Relaxed structures: Co2Pt3Ni

The amount of Fe in Co2Pt3Ni was varied, by putting it in place of one Co atom (site 1 of 3) in cells of 48, 24 and 12 atoms. In each cell the atoms and the lattice relaxed.

Co2Pt3Ni (P4/mmm), spin-polarized, relaxed in r2SCAN (our DFT code):
{"group": "P4/mmm", "cell": {"a": 2.683, "c": 22.104}, "sites": [["Co", "1a", 0, 0, 0], ["Co", "1b", 0, 0, 0.5], ["Co", "2g", 0, 0, 0.3317], ["Ni", "2g", 0, 0, 0.1658], ["Pt", "2h", 0.5, 0.5, 0.0831], ["Pt", "2h", 0.5, 0.5, 0.2489], ["Pt", "2h", 0.5, 0.5, 0.4161]]}

Co2Pt3Ni (P4/mmm), spin-polarized, relaxed in vdW-DF-cx (VASP):
{"group": "P4/mmm", "cell": {"a": 2.67, "c": 21.876}, "sites": [["Co", "1a", 0, 0, 0], ["Co", "1b", 0, 0, 0.5], ["Co", "2g", 0, 0, 0.3321], ["Ni", "2g", 0, 0, 0.1663], ["Pt", "2h", 0.5, 0.5, 0.0825], ["Pt", "2h", 0.5, 0.5, 0.2502], ["Pt", "2h", 0.5, 0.5, 0.4165]]}

Co2Pt3Ni (P4/mmm), spin-polarized, relaxed in OFR2 (VASP):
{"group": "P4/mmm", "cell": {"a": 2.664, "c": 21.929}, "sites": [["Co", "1a", 0, 0, 0], ["Co", "1b", 0, 0, 0.5], ["Co", "2g", 0, 0, 0.3318], ["Ni", "2g", 0, 0, 0.1661], ["Pt", "2h", 0.5, 0.5, 0.0827], ["Pt", "2h", 0.5, 0.5, 0.2496], ["Pt", "2h", 0.5, 0.5, 0.4163]]}

Co2Pt3Ni (P4/mmm), spin-polarized, relaxed in HSE06 (our DFT code):
{"group": "P4/mmm", "cell": {"a": 2.803, "c": 21.411}, "sites": [["Co", "1a", 0, 0, 0], ["Co", "1b", 0, 0, 0.5], ["Co", "2g", 0, 0, 0.3322], ["Ni", "2g", 0, 0, 0.1661], ["Pt", "2h", 0.5, 0.5, 0.0848], ["Pt", "2h", 0.5, 0.5, 0.2474], ["Pt", "2h", 0.5, 0.5, 0.4164]]}

Co2Pt3Ni (P4/mmm), spin-polarized, relaxed in LDA (SIESTA):
{"group": "P4/mmm", "cell": {"a": 2.647, "c": 21.566}, "sites": [["Co", "1a", 0, 0, 0], ["Co", "1b", 0, 0, 0.5], ["Co", "2g", 0, 0, 0.332], ["Ni", "2g", 0, 0, 0.1663], ["Pt", "2h", 0.5, 0.5, 0.0826], ["Pt", "2h", 0.5, 0.5, 0.2499], ["Pt", "2h", 0.5, 0.5, 0.4164]]}

Fe substituting for Co (site 1 of 3) in Co2Pt3Ni (P4/mmm), 6.25% Fe, spin-polarized, relaxed in r2SCAN (our DFT code):
{"group": "I4/mmm", "cell": {"a": 5.381, "c": 44.04}, "sites": [["Co", "2b", 0, 0, 0.5], ["Co", "4c", 0, 0.5, 0], ["Co", "4d", 0, 0.5, 0.25], ["Co", "4e", 0, 0, 0.166], ["Co", "4e", 0, 0, 0.25], ["Co", "4e", 0, 0, 0.3341], ["Co", "8g", 0, 0.5, 0.1659], ["Fe", "2a", 0, 0, 0], ["Ni", "4e", 0, 0, 0.083], ["Ni", "4e", 0, 0, 0.4167], ["Ni", "8g", 0, 0.5, 0.0832], ["Pt", "16m", 0.2496, 0.2496, 0.4583], ["Pt", "16m", 0.2498, 0.2498, 0.1246], ["Pt", "16m", 0.25, 0.25, 0.208]]}

Fe substituting for Co (site 1 of 3) in Co2Pt3Ni (P4/mmm), 6.25% Fe, spin-polarized, relaxed in PBEsol (our DFT code):
{"group": "I4/mmm", "cell": {"a": 5.344, "c": 43.506}, "sites": [["Co", "2b", 0, 0, 0.5], ["Co", "4c", 0, 0.5, 0], ["Co", "4d", 0, 0.5, 0.25], ["Co", "4e", 0, 0, 0.166], ["Co", "4e", 0, 0, 0.25], ["Co", "4e", 0, 0, 0.3339], ["Co", "8g", 0, 0.5, 0.166], ["Fe", "2a", 0, 0, 0], ["Ni", "4e", 0, 0, 0.0832], ["Ni", "4e", 0, 0, 0.4165], ["Ni", "8g", 0, 0.5, 0.0833], ["Pt", "16m", 0.2495, 0.2495, 0.4585], ["Pt", "16m", 0.25, 0.25, 0.1251], ["Pt", "16m", 0.25, 0.25, 0.2918]]}

Fe substituting for Co (site 1 of 3) in Co2Pt3Ni (P4/mmm), 12.5% Fe, spin-polarized, relaxed in r2SCAN (our DFT code):
{"group": "I4/mmm", "cell": {"a": 3.803, "c": 44.157}, "sites": [["Co", "2b", 0, 0, 0.5], ["Co", "4e", 0, 0, 0.1661], ["Co", "4e", 0, 0, 0.25], ["Co", "4e", 0, 0, 0.334], ["Fe", "2a", 0, 0, 0], ["Ni", "4e", 0, 0, 0.0835], ["Ni", "4e", 0, 0, 0.4166], ["Pt", "8g", 0, 0.5, 0.0419], ["Pt", "8g", 0, 0.5, 0.1248], ["Pt", "8g", 0, 0.5, 0.2081]]}

Fe substituting for Co (site 1 of 3) in Co2Pt3Ni (P4/mmm), 12.5% Fe, spin-polarized, relaxed in PBEsol (our DFT code):
{"group": "I4/mmm", "cell": {"a": 3.769, "c": 43.747}, "sites": [["Co", "2b", 0, 0, 0.5], ["Co", "4e", 0, 0, 0.1661], ["Co", "4e", 0, 0, 0.25], ["Co", "4e", 0, 0, 0.3339], ["Fe", "2a", 0, 0, 0], ["Ni", "4e", 0, 0, 0.0837], ["Ni", "4e", 0, 0, 0.4165], ["Pt", "8g", 0, 0.5, 0.0417], ["Pt", "8g", 0, 0.5, 0.1253], ["Pt", "8g", 0, 0.5, 0.2083]]}

Fe substituting for Co (site 1 of 3) in Co2Pt3Ni (P4/mmm), 25% Fe, spin-polarized, relaxed in r2SCAN (our DFT code):
12
Lattice="2.6908 0 0 0 2.6908 0 0 0 22.1405" pbc="T T T"
Fe 0 0 0
Pt 1.345 1.345 1.876
Ni 0 0 3.71
Pt 1.345 1.345 5.534
Co 0 0 7.361
Pt 1.345 1.345 9.219
Co 0 0 11.07
Pt 1.345 1.345 12.921
Co 0 0 14.78
Pt 1.345 1.345 16.607
Ni 0 0 18.431
Pt 1.345 1.345 20.264

Fe substituting for Co (site 1 of 3) in Co2Pt3Ni (P4/mmm), 25% Fe, spin-polarized, relaxed in PBEsol (our DFT code):
12
Lattice="2.6674 0 0 0 2.6674 0 0 0 21.8938" pbc="T T T"
Fe 0 0 0
Pt 1.334 1.334 1.839
Ni 0 0 3.675
Pt 1.334 1.334 5.494
Co 0 0 7.282
Pt 1.334 1.334 9.124
Co 0 0 10.947
Pt 1.334 1.334 12.77
Co 0 0 14.612
Pt 1.334 1.334 16.4
Ni 0 0 18.219
Pt 1.334 1.334 20.055

Fe substituting for Co (site 1 of 3) in Co2Pt3Ni (P4/mmm), 25% Fe, spin-polarized, relaxed in vdW-DF-cx (VASP):
12
Lattice="2.675 0 0 0 2.675 0 0 0 21.9261" pbc="T T T"
Fe 0 0 0
Pt 1.337 1.337 1.844
Ni 0 0 3.684
Pt 1.337 1.337 5.508
Co 0 0 7.297
Pt 1.337 1.337 9.139
Co 0 0 10.963
Pt 1.337 1.337 12.787
Co 0 0 14.629
Pt 1.337 1.337 16.418
Ni 0 0 18.242
Pt 1.337 1.337 20.082

Fe substituting for Co (site 1 of 3) in Co2Pt3Ni (P4/mmm), 25% Fe, spin-polarized, relaxed in OFR2 (VASP):
12
Lattice="2.6697 0 0 0 2.6697 0 0 0 21.9791" pbc="T T T"
Fe 0 0 0
Pt 1.335 1.335 1.857
Ni 0 0 3.69
Pt 1.335 1.335 5.513
Co 0 0 7.311
Pt 1.335 1.335 9.158
Co 0 0 10.99
Pt 1.335 1.335 12.821
Co 0 0 14.668
Pt 1.335 1.335 16.466
Ni 0 0 18.289
Pt 1.335 1.335 20.122

Fe substituting for Co (site 1 of 3) in Co2Pt3Ni (P4/mmm), 25% Fe, spin-polarized, relaxed in HSE06 (our DFT code):
12
Lattice="2.7918 0 0 0 2.7918 0 0 0 21.6004" pbc="T T T"
Fe 0 0 0
Pt 1.396 1.396 1.852
Ni 0 0 3.615
Pt 1.396 1.396 5.362
Co 0 0 7.189
Pt 1.396 1.396 8.999
Co 0 0 10.8
Pt 1.396 1.396 12.601
Co 0 0 14.411
Pt 1.396 1.396 16.239
Ni 0 0 17.985
Pt 1.396 1.396 19.749

Fe substituting for Co (site 1 of 3) in Co2Pt3Ni (P4/mmm), 25% Fe, spin-polarized, relaxed in LDA (SIESTA):
12
Lattice="2.6495 0 0 0 2.6495 0 0 0 21.6275" pbc="T T T"
Fe 0 0 0
Pt 1.325 1.325 1.818
Ni 0 0 3.631
Pt 1.325 1.325 5.425
Co 0 0 7.193
Pt 1.325 1.325 9.012
Co 0 0 10.814
Pt 1.325 1.325 12.615
Co 0 0 14.434
Pt 1.325 1.325 16.202
Ni 0 0 17.997
Pt 1.325 1.325 19.81
